Relaxed structures: PtNi2Cu3

Films of PtNi2Cu3 with (0001) faces were cut to different thicknesses. Each has the bulk's composition, and bare surfaces. The in-plane lattice was held at the bulk's, and all atoms relaxed.

PtNi2Cu3 (R-3m), spin-polarized, relaxed in PBEsol:
{"group": "R-3m", "cell": {"a": 5.089, "c": 18.793}, "sites": [["Cu", "18h", 0.0018, 0.5009, 0.2246], ["Ni", "3a", 0, 0, 0], ["Ni", "9e", 0, 0.5, 0], ["Pt", "6c", 0, 0, 0.2234]]}

PtNi2Cu3 (R-3m), spin-polarized, relaxed in r2SCAN+rVV10:
{"group": "R-3m", "cell": {"a": 5.096, "c": 18.826}, "sites": [["Cu", "18h", 0.002, 0.501, 0.2245], ["Ni", "3a", 0, 0, 0], ["Ni", "9e", 0, 0.5, 0], ["Pt", "6c", 0, 0, 0.2235]]}

The (0001) surface of PtNi2Cu3 (R-3m), 6.3 Å film, spin-polarized, relaxed in r2SCAN:
12
Lattice="5.1154 0 0 -2.5577 4.4301 0 0 0 17.1326" pbc="T T F"
Pt 0 0 6.509
Cu 2.558 0.004 6.517
Cu 1.282 2.213 6.517
Cu 3.833 2.213 6.517
Ni 0 1.477 8.566
Ni 2.558 1.477 8.566
Ni -1.279 3.692 8.566
Ni 1.279 3.692 8.566
Cu 1.282 0.74 10.616
Cu 3.833 0.74 10.616
Cu 2.558 2.949 10.616
Pt 0 2.953 10.623

The (0001) surface of PtNi2Cu3 (R-3m), 6.3 Å film, spin-polarized, relaxed in PBEsol:
12
Lattice="5.0889 0 0 -2.5445 4.4071 0 0 0 17.1326" pbc="T T F"
Pt 0 0 6.522
Cu 2.544 0.002 6.526
Cu 1.274 2.203 6.526
Cu 3.815 2.203 6.526
Ni 0 1.469 8.566
Ni 2.544 1.469 8.566
Ni -1.272 3.673 8.566
Ni 1.272 3.673 8.566
Cu 1.274 0.736 10.606
Cu 3.815 0.736 10.606
Pt 0 2.938 10.61
Cu 2.544 2.936 10.606

The (0001) surface of PtNi2Cu3 (R-3m), 6.3 Å film, spin-polarized, relaxed in r2SCAN+rVV10:
12
Lattice="5.0957 0 0 -2.5479 4.413 0 0 0 17.1326" pbc="T T F"
Pt 0 0 6.513
Cu 2.548 0.003 6.521
Cu 1.277 2.205 6.521
Cu 3.819 2.205 6.521
Ni 0 1.471 8.566
Ni 2.548 1.471 8.566
Ni -1.274 3.678 8.566
Ni 1.274 3.678 8.566
Cu 1.277 0.737 10.612
Cu 3.819 0.737 10.612
Pt 0 2.942 10.619
Cu 2.548 2.939 10.612

The (0001) surface of PtNi2Cu3 (R-3m), 12.5 Å film, spin-polarized, relaxed in r2SCAN:
24
Lattice="5.1154 0 0 -2.5577 4.4301 0 0 0 23.397" pbc="T T F"
Pt 0 0 6.48
Cu 2.558 0.003 6.498
Cu 1.281 2.214 6.498
Cu 3.834 2.214 6.498
Ni 0 1.473 8.543
Ni 2.558 1.477 8.547
Ni -1.282 3.694 8.543
Ni 1.282 3.694 8.543
Cu 1.274 0.735 10.612
Cu 3.842 0.735 10.612
Pt 0 2.953 10.606
Cu 2.558 2.959 10.612
Cu 0 1.471 12.785
Pt 2.558 1.477 12.791
Cu -1.284 3.695 12.785
Cu 1.284 3.695 12.785
Ni 1.276 0.736 14.854
Ni 3.84 0.736 14.854
Ni 0 2.953 14.85
Ni 2.558 2.957 14.854
Pt 0 0 16.917
Cu -1.276 2.216 16.899
Cu 1.276 2.216 16.899
Cu 0 4.427 16.899

The (0001) surface of PtNi2Cu3 (R-3m), 12.5 Å film, spin-polarized, relaxed in PBEsol:
24
Lattice="5.0889 0 0 -2.5445 4.4071 0 0 0 23.397" pbc="T T F"
Pt 0 0 6.516
Cu 2.544 0.001 6.538
Cu 1.273 2.203 6.538
Cu 3.816 2.203 6.538
Ni 0 1.465 8.568
Ni 2.544 1.469 8.57
Ni -1.276 3.675 8.568
Ni 1.276 3.675 8.568
Cu 1.267 0.731 10.617
Cu 3.822 0.731 10.617
Pt 0 2.938 10.621
Cu 2.544 2.944 10.617
Cu 0 1.463 12.78
Pt 2.544 1.469 12.776
Cu -1.278 3.676 12.78
Cu 1.278 3.676 12.78
Ni 1.269 0.733 14.829
Ni 3.82 0.733 14.829
Ni 0 2.938 14.827
Ni 2.544 2.942 14.829
Pt 0 0 16.881
Cu -1.271 2.204 16.859
Cu 1.271 2.204 16.859
Cu 0 4.406 16.859

The (0001) surface of PtNi2Cu3 (R-3m), 12.5 Å film, spin-polarized, relaxed in r2SCAN+rVV10:
24
Lattice="5.0957 0 0 -2.5479 4.413 0 0 0 23.397" pbc="T T F"
Pt 0 0 6.497
Cu 2.548 0.002 6.515
Cu 1.276 2.205 6.515
Cu 3.82 2.205 6.515
Ni 0 1.467 8.556
Ni 2.548 1.471 8.56
Ni -1.277 3.679 8.556
Ni 1.277 3.679 8.556
Cu 1.268 0.732 10.615
Cu 3.828 0.732 10.615
Pt 0 2.942 10.615
Cu 2.548 2.949 10.615
Cu 0 1.464 12.782
Pt 2.548 1.471 12.782
Cu -1.28 3.681 12.782
Cu 1.28 3.681 12.782
Ni 1.271 0.734 14.841
Ni 3.825 0.734 14.841
Ni 0 2.942 14.837
Ni 2.548 2.946 14.841
Pt 0 0 16.9
Cu -1.272 2.208 16.882
Cu 1.272 2.208 16.882
Cu 0 4.411 16.882

The (0001) surface of PtNi2Cu3 (R-3m), 18.8 Å film, spin-polarized, relaxed in r2SCAN:
36
Lattice="5.1154 0 0 -2.5577 4.4301 0 0 0 29.6615" pbc="T T F"
Pt 0 0 6.457
Cu 2.558 0.003 6.474
Cu 1.281 2.214 6.474
Cu 3.834 2.214 6.474
Ni 0 1.474 8.52
Ni 2.558 1.477 8.524
Ni -1.282 3.693 8.52
Ni 1.282 3.693 8.52
Cu 1.272 0.735 10.587
Cu 3.843 0.735 10.587
Pt 0 2.953 10.586
Cu 2.558 2.961 10.587
Cu 0 1.471 12.768
Pt 2.558 1.477 12.759
Cu -1.284 3.695 12.768
Cu 1.284 3.695 12.768
Ni 1.279 0.738 14.831
Ni 3.837 0.738 14.831
Ni 0 2.953 14.831
Ni 2.558 2.953 14.831
Pt 0 0 16.903
Cu 2.558 0.006 16.894
Cu 1.284 2.212 16.894
Cu 3.831 2.212 16.894
Cu 1.285 0.742 19.075
Cu 3.83 0.742 19.075
Cu 2.558 2.946 19.075
Pt 0 2.953 19.075
Ni 0 0 21.137
Ni 2.558 0.003 21.142
Ni 1.282 2.214 21.142
Ni 3.834 2.214 21.142
Cu 0 1.474 23.188
Pt 2.558 1.477 23.204
Cu -1.281 3.693 23.188
Cu 1.281 3.693 23.188

The (0001) surface of PtNi2Cu3 (R-3m), 18.8 Å film, spin-polarized, relaxed in PBEsol:
36
Lattice="5.0889 0 0 -2.5445 4.4071 0 0 0 29.6615" pbc="T T F"
Pt 0 0 6.515
Cu 2.544 0.001 6.536
Cu 1.273 2.203 6.536
Cu 3.816 2.203 6.536
Ni 0 1.466 8.568
Ni 2.544 1.469 8.569
Ni -1.275 3.674 8.568
Ni 1.275 3.674 8.568
Cu 1.266 0.731 10.615
Cu 3.823 0.731 10.615
Pt 0 2.938 10.625
Cu 2.544 2.945 10.615
Cu 0 1.462 12.787
Pt 2.544 1.469 12.769
Cu -1.278 3.676 12.787
Cu 1.278 3.676 12.787
Ni 1.272 0.735 14.831
Ni 3.817 0.735 14.831
Ni 0 2.938 14.831
Ni 2.544 2.938 14.831
Pt 0 0 16.893
Cu 2.544 0.007 16.875
Cu 1.278 2.2 16.875
Cu 3.81 2.2 16.875
Cu 1.279 0.738 19.047
Cu 3.81 0.738 19.047
Pt 0 2.938 19.036
Cu 2.544 2.931 19.047
Ni 0 0 21.092
Ni 2.544 0.003 21.094
Ni 1.275 2.202 21.094
Ni 3.814 2.202 21.094
Cu 0 1.468 23.125
Pt 2.544 1.469 23.147
Cu -1.273 3.673 23.125
Cu 1.273 3.673 23.125

The (0001) surface of PtNi2Cu3 (R-3m), 18.8 Å film, spin-polarized, relaxed in r2SCAN+rVV10:
36
Lattice="5.0957 0 0 -2.5479 4.413 0 0 0 29.6615" pbc="T T F"
Pt 0 0 6.489
Cu 2.548 0.002 6.506
Cu 1.276 2.205 6.506
Cu 3.82 2.205 6.506
Ni 0 1.468 8.547
Ni -1.276 3.679 8.547
Ni 1.276 3.679 8.547
Ni 2.548 1.471 8.551
Cu 1.267 0.731 10.605
Cu 3.829 0.731 10.605
Pt 0 2.942 10.608
Cu 2.548 2.95 10.605
Cu 0 1.464 12.777
Pt 2.548 1.471 12.765
Cu -1.28 3.681 12.777
Cu 1.28 3.681 12.777
Ni 1.274 0.736 14.831
Ni 3.822 0.736 14.831
Ni 0 2.942 14.831
Ni 2.548 2.942 14.831
Pt 0 0 16.897
Cu 2.548 0.007 16.884
Cu 1.28 2.203 16.884
Cu 3.816 2.203 16.884
Cu 1.281 0.74 19.057
Cu 3.814 0.74 19.057
Pt 0 2.942 19.053
Cu 2.548 2.934 19.057
Ni 0 0 21.11
Ni 2.548 0.003 21.115
Ni 1.276 2.205 21.115
Ni 3.819 2.205 21.115
Cu 0 1.469 23.156
Pt 2.548 1.471 23.173
Cu -1.276 3.679 23.156
Cu 1.276 3.679 23.156
